Computed properties of TaRh (Cmmm)

TaRh was derived from NbRh (Cmmm) by replacing Nb by Ta.

The geometry is from r2SCAN (VASP, 450 eV cutoff) under symmetry constraints. Single-point runs followed with the hybrid HSE06 (VASP) and RPA@r2SCAN (VASP). Values from PBEsol (VASP) follow a separate relaxation.

Computing times, on virtual CPUs of a shared Intel Xeon server
Method | k-points | One run
r2SCAN (VASP) | 8×8×14 | not given
r2SCAN (GPAW) | 8×8×14 | 2 min on 6 CPUs
PBEsol (VASP) | 8×8×14 | not given
LAK (VASP) | 8×8×14 | not given
HSE06 (VASP) | 8×8×12 | not given
RPA@r2SCAN (VASP) | n/a | not given
One run is the wall time to compute the 4-atom cell from scratch, at fixed geometry with those k-points, plus any analysis of its bands, orbitals and charges, which differs between methods. HSE06 (VASP) takes its exact exchange from every second k-point along each axis. The RPA's time for a cell covers about twenty starts of its program, on the primitive cell and several k-meshes, which count as one run.

A machine-learned potential finds that this structure, once disturbed, distorts and gains at least 29 meV per atom. The RPA's numerical error is about 5 meV per atom in a crystal with a clear gap and 15 in one without, or at times three times that, so it doesn't resolve smaller differences. The Fermi velocity is from interpolated bands, which at times puts it 10 to 20% too low. HSE06 tends to make a metal's bands too wide and its moments too large, so a GGA is often nearer to measurement. The density of states is a broadened average over interpolated bands, and can be 20% or more from the value at the Fermi level itself. A review of the runs doubts the density of states, as the average over energy may be far from the value at the Fermi level itself, and can even change the other way.

The crystal is orthorhombic (Cmmm). Its primitive cell in fractional coordinates:
a, b, c = 4.709, 4.709, 2.85 Å; α, β, γ = 90°, 90°, 91.99°
Ta 0.2188 0.2188 0
Ta 0.7812 0.7812 0
Rh 0.7108 0.2892 0.5
Rh 0.2892 0.7108 0.5

Property | Method and value
Formation energy (eV/atom) | r2SCAN gives −0.457, PBEsol gives −0.438, RPA@r2SCAN gives −0.447
Volume per atom (Å³) | r2SCAN gives 15.79, PBEsol gives 15.49
Density of states at E_F (states/eV per atom) | r2SCAN gives 0.77, HSE06 gives 0.57, PBEsol gives 0.82
Highest phonon at Γ (cm⁻¹) | PBEsol gives 216
Mean Fermi velocity (10⁵ m/s) | r2SCAN gives 4.5, HSE06 gives 6.0, PBEsol gives 4.3

It has no band gap in r2SCAN, and the states at the Fermi level are mainly Ta d and Rh d. It has none in HSE06 either.

At 0 K, PBEsol finds it unstable against strain.